Relaxed structures: FeI2

A uniaxial stress strained FeI2 along [11-20]. Positive strain is tensile. The atoms and the rest of the lattice relaxed, so that the only stress is the imposed one.

FeI2 (P-3m1), spin-polarized, relaxed in r2SCAN+rVV10 (VASP):
{"group": "P-3m1", "cell": {"a": 4.001, "c": 6.729}, "sites": [["Fe", "1a", 0, 0, 0], ["I", "2d", "1/3", "2/3", 0.2392]]}

FeI2 (P-3m1), -1% uniaxial strain along [11-20], spin-polarized, relaxed in r2SCAN+rVV10 (VASP):
{"group": "C2/m", "cell": {"a": 6.947, "b": 3.961, "c": 6.744, "beta": 90.17}, "sites": [["Fe", "2a", 0, 0, 0], ["I", "4i", 0.1664, 0.5, 0.7605]]}

FeI2 (P-3m1), -1% uniaxial strain along [11-20], spin-polarized, relaxed in rev-vdW-DF2 (VASP):
{"group": "C2/m", "cell": {"a": 6.874, "b": 3.919, "c": 6.641, "beta": 90.21}, "sites": [["Fe", "2a", 0, 0, 0], ["I", "4i", 0.1664, 0.5, 0.7553]]}

FeI2 (P-3m1), +1% uniaxial strain along [11-20], spin-polarized, relaxed in r2SCAN+rVV10 (VASP):
{"group": "C2/m", "cell": {"a": 6.913, "b": 4.041, "c": 6.714, "beta": 90.17}, "sites": [["Fe", "2a", 0, 0, 0], ["I", "4i", 0.1671, 0.5, 0.239]]}

FeI2 (P-3m1), +1% uniaxial strain along [11-20], spin-polarized, relaxed in rev-vdW-DF2 (VASP):
{"group": "C2/m", "cell": {"a": 6.84, "b": 3.999, "c": 6.611, "beta": 90.2}, "sites": [["Fe", "2a", 0, 0, 0], ["I", "4i", 0.167, 0.5, 0.2442]]}

FeI2 (P-3m1), +2% uniaxial strain along [11-20], spin-polarized, relaxed in r2SCAN+rVV10 (VASP):
{"group": "C2/m", "cell": {"a": 6.896, "b": 4.081, "c": 6.699, "beta": 90.33}, "sites": [["Fe", "2a", 0, 0, 0], ["I", "4i", 0.1675, 0.5, 0.2388]]}

FeI2 (P-3m1), +2% uniaxial strain along [11-20], spin-polarized, relaxed in rev-vdW-DF2 (VASP):
{"group": "C2/m", "cell": {"a": 6.822, "b": 4.038, "c": 6.595, "beta": 90.4}, "sites": [["Fe", "2a", 0, 0, 0], ["I", "4i", 0.1674, 0.5, 0.2439]]}

FeI2 (P-3m1), +2% uniaxial strain along [11-20], other dimensions held, spin-polarized, relaxed in r2SCAN+rVV10 (VASP):
{"group": "C2/m", "cell": {"a": 6.93, "b": 4.081, "c": 6.728, "beta": 90.0}, "sites": [["Fe", "2a", 0, 0, 0], ["I", "4i", 0.1665, 0.5, 0.7625]]}

FeI2 (P-3m1), +2% uniaxial strain along [11-20], other dimensions held, spin-polarized, relaxed in rev-vdW-DF2 (VASP):
{"group": "C2/m", "cell": {"a": 6.857, "b": 4.038, "c": 6.626, "beta": 90.0}, "sites": [["Fe", "2a", 0, 0, 0], ["I", "4i", 0.1663, 0.5, 0.7574]]}
